Relaxed structures: InSb3Te6

One point defect at a time was put into InSb3Te6: Sb vacancy (site 3 of 3); Te vacancy (site 5 of 6). The perfect cell has 30 atoms. Its lattice was held, and the atoms relaxed.

InSb3Te6 (Cm), relaxed in r2SCAN+D3(BJ) (our DFT code):
{"group": "Cm", "cell": {"a": 7.41, "b": 4.278, "c": 20.548, "beta": 96.9}, "sites": [["In", "2a", 0.301, 0.5, 0.4029], ["Sb", "2a", 0.198, 0, 0.5941], ["Sb", "2a", 0.1991, 0.5, 0.0971], ["Sb", "2a", 0.3012, 0, 0.9033], ["Te", "2a", 0.1067, 0.5, 0.8199], ["Te", "2a", 0.11, 0, 0.3301], ["Te", "2a", 0.3921, 0.5, 0.6765], ["Te", "2a", 0.3933, 0, 0.1797], ["Te", "2a", 0.4989, 0, 0.4971], ["Te", "2a", 0.4998, 0.5, 0.9993]]}

InSb3Te6 (Cm), relaxed in PBE+D3(BJ) (our DFT code):
{"group": "Cm", "cell": {"a": 7.406, "b": 4.276, "c": 19.804, "beta": 97.16}, "sites": [["In", "2a", 0.2, 0, 0.6001], ["Sb", "2a", 0.1996, 0.5, 0.0991], ["Sb", "2a", 0.2998, 0, 0.8996], ["Sb", "2a", 0.3011, 0.5, 0.4033], ["Te", "2a", 0.0002, 0, 0.0005], ["Te", "2a", 0.0012, 0.5, 0.5032], ["Te", "2a", 0.1043, 0.5, 0.8129], ["Te", "2a", 0.1057, 0, 0.3167], ["Te", "2a", 0.3926, 0.5, 0.6777], ["Te", "2a", 0.3956, 0, 0.1868]]}

InSb3Te6 (Cm), relaxed in PBE+D3 (CP2K):
{"group": "Cm", "cell": {"a": 7.543, "b": 4.355, "c": 19.821, "beta": 97.29}, "sites": [["In", "2a", 0.2999, 0.5, 0.4008], ["Sb", "2a", 0.199, 0, 0.5971], ["Sb", "2a", 0.2002, 0.5, 0.0996], ["Sb", "2a", 0.3005, 0, 0.9005], ["Te", "2a", 0.1043, 0.5, 0.8124], ["Te", "2a", 0.1078, 0, 0.3242], ["Te", "2a", 0.3944, 0.5, 0.6836], ["Te", "2a", 0.3956, 0, 0.1862], ["Te", "2a", 0.4987, 0, 0.4971], ["Te", "2a", 0.4997, 0.5, 0.9986]]}

A neutral Sb vacancy (site 3 of 3) in InSb3Te6 (Cm), 30-atom cell, relaxed in r2SCAN+D3(BJ) (our DFT code):
29
Lattice="6.4171 -3.7049 0 6.4171 3.7049 0 -2.139 1.235 20.3993" pbc="T T T"
Sb 4.325 -2.497 1.836
Sb 6.374 1.207 1.837
Sb 2.141 1.286 1.837
Te 2.141 -1.236 3.537
Te 6.418 -1.237 3.602
Te 4.28 2.47 3.602
Te 0.002 -0.001 6.794
Te 4.272 0.001 6.763
Te 8.552 0.005 6.763
In 4.267 -2.463 8.259
In 2.147 1.247 8.263
In 6.411 1.222 8.263
Te 2.155 -1.244 10.218
Te 6.415 -1.215 10.217
Te 4.26 2.462 10.217
Sb 0 0 12.213
Sb 4.275 0.001 12.22
Sb 8.553 0.002 12.22
Te 4.305 -2.485 13.917
Te 2.108 1.22 13.916
Te 6.415 1.269 13.916
Te 2.172 -1.254 16.734
Te 6.421 -1.204 16.734
Te 4.253 2.451 16.734
Sb 4.282 -0.002 18.222
Sb 8.56 -0.002 18.222
Te -2.091 1.207 20.388
Te 2.094 1.207 20.387
Te 6.419 1.288 20.387

A neutral Sb vacancy (site 3 of 3) in InSb3Te6 (Cm), 30-atom cell, relaxed in PBE+D3(BJ) (our DFT code):
29
Lattice="6.4136 -3.7029 0 6.4136 3.7029 0 -2.1379 1.2343 19.6499" pbc="T T T"
Sb 4.329 -2.499 1.825
Sb 6.359 1.203 1.828
Sb 2.138 1.297 1.828
Te 2.139 -1.235 3.545
Te 6.411 -1.236 3.603
Te 4.276 2.471 3.603
Te 0.005 -0.003 6.345
Te 4.267 -0.001 6.331
Te 8.548 0.008 6.331
In 4.27 -2.466 7.884
In 2.142 1.245 7.887
In 6.407 1.225 7.887
Te 2.133 -1.231 9.835
Te 6.414 -1.24 9.836
Te 4.281 2.471 9.836
Sb 4.273 0.001 11.825
Sb 8.549 0.002 11.825
Sb -0.001 0 11.866
Te 4.265 -2.463 13.569
Te 2.146 1.24 13.568
Te 6.412 1.225 13.568
Te 6.417 -1.299 16.014
Te 2.093 -1.208 16.008
Te 4.334 2.498 16.014
Sb 4.28 0.001 17.555
Sb 8.553 -0.004 17.555
Te -2.089 1.206 19.588
Te 2.09 1.204 19.581
Te 6.415 1.291 19.581

A neutral Sb vacancy (site 3 of 3) in InSb3Te6 (Cm), 30-atom cell, relaxed in PBE+D3 (CP2K):
29
Lattice="6.5325 -3.7716 0 6.5325 3.7716 0 -2.1775 1.2572 19.6606" pbc="T T T"
Sb 4.403 -2.542 1.788
Sb 6.485 1.229 1.791
Sb 2.178 1.312 1.791
Te 2.178 -1.258 3.509
Te 6.53 -1.261 3.552
Te 4.357 2.519 3.552
Te 4.348 -0.002 6.413
Te 8.708 0.007 6.413
Te 0.001 0 6.454
In 4.336 -2.504 7.948
In 6.526 1.236 7.942
In 2.193 1.273 7.942
Te 2.177 -1.257 9.881
Te 6.535 -1.257 9.882
Te 4.356 2.512 9.882
Sb 4.352 0.001 11.842
Sb 8.708 0.002 11.842
Sb -0.002 0.001 11.911
Te 4.343 -2.508 13.6
Te 6.531 1.246 13.596
Te 2.186 1.264 13.596
Te 2.182 -1.26 15.94
Te 6.537 -1.265 15.946
Te 4.364 2.514 15.946
Sb 4.36 0.001 17.531
Sb 8.712 -0.005 17.531
Te -2.143 1.237 19.562
Te 2.143 1.236 19.554
Te 6.534 1.298 19.554

A neutral Te vacancy (site 5 of 6) in InSb3Te6 (Cm), 30-atom cell, relaxed in r2SCAN+D3(BJ) (our DFT code):
29
Lattice="6.4171 -3.7049 0 6.4171 3.7049 0 -2.139 1.235 20.3993" pbc="T T T"
Te 0.039 0.003 0.072
Te 4.294 -0.035 0.072
Sb 4.221 -2.366 1.957
Sb 2.02 1.232 1.957
Sb 6.171 1.377 2.195
Te 2.076 -1.198 3.625
Te 6.354 -1.198 3.625
Te 4.3 0.011 6.687
Te 8.592 -0.021 6.676
Te 6.419 3.681 6.687
In 4.294 -2.467 8.163
In 2.144 1.22 8.163
In 6.45 1.216 8.173
Te 6.492 -1.276 10.104
Te 4.349 2.429 10.124
Te 8.629 2.426 10.104
Sb 4.328 -0.018 12.09
Sb 8.612 -0.032 12.085
Sb 6.458 3.67 12.09
Te 2.214 1.194 13.78
Te 6.487 1.195 13.776
Te 10.768 1.191 13.78
Te 6.431 -1.241 16.736
Te 8.569 2.461 16.736
Te 4.302 2.456 16.762
Sb 4.267 0.036 18.423
Sb 6.38 3.697 18.423
Sb 8.406 0.086 18.525
Te 6.362 1.267 20.382

A neutral Te vacancy (site 5 of 6) in InSb3Te6 (Cm), 30-atom cell, relaxed in PBE+D3(BJ) (our DFT code):
29
Lattice="6.4136 -3.7029 0 6.4136 3.7029 0 -2.1379 1.2343 19.6499" pbc="T T T"
Te 4.277 -0.079 0.044
Te 0.069 0.038 0.044
Te 8.488 0.037 0.04
Sb 10.689 1.134 2.009
Sb 2.224 1.285 2.009
Sb 6.305 1.297 2.025
Te 6.412 -1.23 3.596
Te 8.547 2.468 3.596
Te 4.274 0.037 6.295
Te 8.583 -0.018 6.293
Te 6.381 3.685 6.295
In 4.274 -2.441 7.812
In 2.113 1.222 7.812
In 6.437 1.221 7.81
Te 6.419 -1.235 9.75
Te 8.555 2.464 9.75
Te 4.279 2.467 9.772
Sb 4.277 0.014 11.712
Sb 8.565 -0.008 11.716
Sb 6.402 3.694 11.712
Te 4.283 -2.468 13.433
Te 2.141 1.228 13.433
Te 6.413 1.235 13.434
Te 6.43 -1.228 16
Te 4.265 2.475 15.999
Te 8.555 2.451 16
Sb 4.278 0.003 17.689
Sb 6.412 3.699 17.689
Sb 8.544 0.004 17.829

A neutral Te vacancy (site 5 of 6) in InSb3Te6 (Cm), 30-atom cell, relaxed in PBE+D3 (CP2K):
29
Lattice="6.5325 -3.7716 0 6.5325 3.7716 0 -2.1775 1.2572 19.6606" pbc="T T T"
Te 0.044 0.011 0.014
Te 4.368 -0.044 0.014
Sb 4.304 -2.411 1.893
Sb 2.063 1.25 1.893
Sb 6.383 1.344 2.102
Te 6.493 -1.225 3.594
Te 8.663 2.532 3.594
Te 4.369 0.033 6.362
Te 8.75 -0.023 6.368
Te 6.511 3.742 6.362
In 4.36 -2.484 7.856
In 2.154 1.237 7.856
In 6.56 1.241 7.871
Te 2.255 -1.298 9.794
Te 6.607 -1.303 9.794
Te 4.431 2.47 9.813
Sb 4.386 -0.002 11.74
Sb 6.55 3.746 11.74
Sb 8.748 -0.022 11.753
Te 4.418 -2.55 13.466
Te 2.24 1.221 13.466
Te 6.59 1.224 13.47
Te 2.197 -1.266 15.948
Te 6.55 -1.27 15.948
Te 4.366 2.508 15.971
Sb 4.335 0.034 17.674
Sb 8.581 0.074 17.737
Sb 6.493 3.772 17.674
Te 6.48 1.288 19.635
